Hexagonal Ir2RhCo9 from first principles

This crystal was modelled from IrCo3 (P-6m2) by replacing 33.3% of the Ir by Rh in an ordered pattern.

Structure relaxed by PBE in the program VASP. Also run on that structure: r2SCAN (VASP). Relaxed separately: the machine-learned potential PET-OMat-S.

Computing times, on virtual CPUs of a shared server
Method | k-points | One run
PBE (VASP) | 8×8×4 | 96 s on 6 CPUs
r2SCAN (VASP) | 8×8×4 | 5.9 min on 12 CPUs
PET-OMat-S | n/a | under 1 s on 1 CPU
One run is the wall time to compute the 12-atom cell from scratch, at fixed geometry with those k-points, plus any analysis of its bands, orbitals and charges, which differs between methods.

The density of states is a broadened average over interpolated bands, and can be 20% or more from the value at the Fermi level itself. The spins were started parallel, and another order may lie lower.

Property | Method and value
Formation energy (eV/atom) | PBE gives 0.054, PET-OMat-S gives 0.037
Spin moment per atom (μB) | PBE gives 1.36, r2SCAN gives 1.53
Volume per atom (Å³) | PBE gives 12.04, PET-OMat-S gives 11.99
Bulk modulus (GPa) | PET-OMat-S gives 198
Density of states within 0.4 eV of E_F (states/eV per atom) | PBE gives 1.14, r2SCAN gives 0.88

It has no band gap in PBE, and the states at the Fermi level are mainly Co d.

At 0 K, PET-OMat-S finds no imaginary vibration in a supercell of 48 atoms. In PBE it is unstable against its elements.

data_Ir2RhCo9
_symmetry_space_group_name_H-M 'P-62m'
_symmetry_Int_Tables_number 189
_cell_length_a 4.515
_cell_length_b 4.515
_cell_length_c 8.183
_cell_angle_alpha 90
_cell_angle_beta 90
_cell_angle_gamma 120
loop_
_atom_site_label
_atom_site_fract_x
_atom_site_fract_y
_atom_site_fract_z
Co1 0 0 0
Co2 0.3333 0.6667 0
Co3 0 0.666 0.2388
Rh1 0 0 0.5
Ir1 0.3333 0.6667 0.5